Relaxed structures: Ta4Mo4Si4BC11

A second B atom was put on C sites at different distances from the first, in B-doped TaMoSiC3. All runs used one cell of 24 atoms, in which the atoms and the lattice relaxed.

Ta4Mo4Si4BC11 (P3m1), relaxed in r2SCAN (our DFT code):
{"group": "P3m1", "cell": {"a": 6.387, "c": 8.474}, "sites": [["B", "1a", 0, 0, 0.3486], ["C", "1b", "1/3", "2/3", 0.9728], ["C", "1c", "2/3", "1/3", 0.6858], ["C", "3d", 0.1656, 0.3312, 0.6837], ["C", "3d", 0.3302, 0.1651, 0.9768], ["C", "3d", 0.5071, 0.0141, 0.3224], ["Mo", "1c", "2/3", "1/3", 0.4352], ["Mo", "3d", 0.18, 0.36, 0.4311], ["Si", "1b", "1/3", "2/3", 0.7434], ["Si", "3d", 0.3318, 0.1659, 0.7478], ["Ta", "1a", 0, 0, 0.0887], ["Ta", "3d", 0.0013, 0.5006, 0.0801]]}

Ta4Mo4Si4BC11 (P3m1), relaxed in PBEsol (our DFT code):
{"group": "P3m1", "cell": {"a": 6.35, "c": 8.458}, "sites": [["B", "1a", 0, 0, 0.3523], ["C", "1b", "1/3", "2/3", 0.9711], ["C", "1c", "2/3", "1/3", 0.686], ["C", "3d", 0.1654, 0.3308, 0.6823], ["C", "3d", 0.3286, 0.1643, 0.9766], ["C", "3d", 0.5079, 0.0158, 0.3219], ["Mo", "1c", "2/3", "1/3", 0.4369], ["Mo", "3d", 0.1809, 0.3619, 0.4318], ["Si", "1b", "1/3", "2/3", 0.7414], ["Si", "3d", 0.3319, 0.1659, 0.7472], ["Ta", "1a", 0, 0, 0.0919], ["Ta", "3d", 0.0015, 0.5008, 0.0802]]}

Ta4Mo4Si4BC11 (P3m1), relaxed in WC (GPAW):
{"group": "P3m1", "cell": {"a": 6.36, "c": 8.457}, "sites": [["B", "1a", 0, 0, 0.3522], ["C", "1b", "1/3", "2/3", 0.9713], ["C", "1c", "2/3", "1/3", 0.6856], ["C", "3d", 0.1654, 0.3308, 0.682], ["C", "3d", 0.3288, 0.1644, 0.9767], ["C", "3d", 0.5079, 0.0157, 0.3223], ["Mo", "1c", "2/3", "1/3", 0.4366], ["Mo", "3d", 0.1808, 0.3616, 0.4316], ["Si", "1b", "1/3", "2/3", 0.7416], ["Si", "3d", 0.3319, 0.1659, 0.7472], ["Ta", "1a", 0, 0, 0.0918], ["Ta", "3d", 0.0016, 0.5008, 0.0804]]}

Ta2Mo2Si2BC5 (Cm), close pair, relaxed in r2SCAN (our DFT code):
{"group": "Cm", "cell": {"a": 10.867, "b": 6.262, "c": 8.429, "beta": 102.31}, "sites": [["B", "2a", 0.2352, 0.5, 0.696], ["B", "2a", 0.2352, 0, 0.6964], ["C", "2a", 0.3379, 0, 0.3183], ["C", "2a", 0.3379, 0.5, 0.3183], ["C", "2a", 0.4531, 0.5, 0.0176], ["C", "2a", 0.4531, 0, 0.0176], ["C", "4b", 0.0878, 0.25, 0.3158], ["C", "4b", 0.2061, 0.25, 0.0188], ["C", "4b", 0.4866, 0.25, 0.7174], ["Mo", "2a", 0.3901, 0, 0.5767], ["Mo", "2a", 0.3902, 0.5, 0.5766], ["Mo", "4b", 0.1211, 0.2498, 0.5738], ["Si", "2a", 0.4923, 0, 0.247], ["Si", "2a", 0.4923, 0.5, 0.247], ["Si", "4b", 0.2438, 0.25, 0.2481], ["Ta", "2a", 0.097, 0.5, 0.8854], ["Ta", "2a", 0.097, 0, 0.8855], ["Ta", "4b", 0.3489, 0.25, 0.8849]]}

Ta2Mo2Si2BC5 (Cm), close pair, relaxed in PBEsol (our DFT code):
{"group": "Cm", "cell": {"a": 10.81, "b": 6.227, "c": 8.404, "beta": 102.24}, "sites": [["B", "2a", 0.2354, 0, 0.6987], ["B", "2a", 0.2354, 0.5, 0.6988], ["C", "2a", 0.3382, 0.5, 0.3196], ["C", "2a", 0.3382, 0, 0.3196], ["C", "2a", 0.4531, 0, 0.0177], ["C", "2a", 0.4531, 0.5, 0.0177], ["C", "4b", 0.0882, 0.25, 0.317], ["C", "4b", 0.2056, 0.25, 0.0185], ["C", "4b", 0.4866, 0.25, 0.7162], ["Mo", "2a", 0.3892, 0.5, 0.5765], ["Mo", "2a", 0.3893, 0, 0.5765], ["Mo", "4b", 0.1218, 0.2501, 0.573], ["Si", "2a", 0.4924, 0.5, 0.2475], ["Si", "2a", 0.4924, 0, 0.2475], ["Si", "4b", 0.244, 0.25, 0.2483], ["Ta", "2a", 0.0967, 0, 0.8831], ["Ta", "2a", 0.0967, 0.5, 0.8832], ["Ta", "4b", 0.3488, 0.25, 0.8837]]}

Ta2Mo2Si2BC5 (P3m1), far pair, relaxed in r2SCAN (our DFT code):
{"group": "P3m1", "cell": {"a": 6.473, "c": 8.386}, "sites": [["B", "1a", 0, 0, 0.3514], ["B", "1c", "2/3", "1/3", 0.6716], ["C", "1b", "1/3", "2/3", 0.9764], ["C", "3d", 0.1656, 0.3311, 0.685], ["C", "3d", 0.3291, 0.1646, 0.9793], ["C", "3d", 0.5018, 0.0036, 0.3249], ["Mo", "1c", "2/3", "1/3", 0.4209], ["Mo", "3d", 0.1795, 0.3591, 0.4341], ["Si", "1b", "1/3", "2/3", 0.745], ["Si", "3d", 0.3255, 0.1627, 0.7467], ["Ta", "1a", 0, 0, 0.088], ["Ta", "3d", 0.5003, 0.0006, 0.0789]]}

Ta2Mo2Si2BC5 (P3m1), far pair, relaxed in PBEsol (our DFT code):
{"group": "P3m1", "cell": {"a": 6.433, "c": 8.377}, "sites": [["B", "1a", 0, 0, 0.3538], ["B", "1c", "2/3", "1/3", 0.672], ["C", "1b", "1/3", "2/3", 0.9752], ["C", "3d", 0.1656, 0.3312, 0.6841], ["C", "3d", 0.328, 0.164, 0.9791], ["C", "3d", 0.5023, 0.0046, 0.3242], ["Mo", "1c", "2/3", "1/3", 0.4228], ["Mo", "3d", 0.1804, 0.3608, 0.4348], ["Si", "1b", "1/3", "2/3", 0.7435], ["Si", "3d", 0.3252, 0.1626, 0.7463], ["Ta", "1a", 0, 0, 0.0903], ["Ta", "3d", 0.5002, 0.0004, 0.079]]}

Ta2Mo2Si2BC5 (P3m1), far pair, relaxed in WC (GPAW):
{"group": "P3m1", "cell": {"a": 6.442, "c": 8.379}, "sites": [["B", "1a", 0, 0, 0.3533], ["B", "1c", "2/3", "1/3", 0.6717], ["C", "1b", "1/3", "2/3", 0.9755], ["C", "3d", 0.1657, 0.3313, 0.6836], ["C", "3d", 0.3284, 0.1642, 0.979], ["C", "3d", 0.5022, 0.0044, 0.3249], ["Mo", "1c", "2/3", "1/3", 0.422], ["Mo", "3d", 0.18, 0.3601, 0.4347], ["Si", "1b", "1/3", "2/3", 0.7438], ["Si", "3d", 0.3257, 0.1628, 0.7461], ["Ta", "1a", 0, 0, 0.0898], ["Ta", "3d", 0.5002, 0.0004, 0.0795]]}
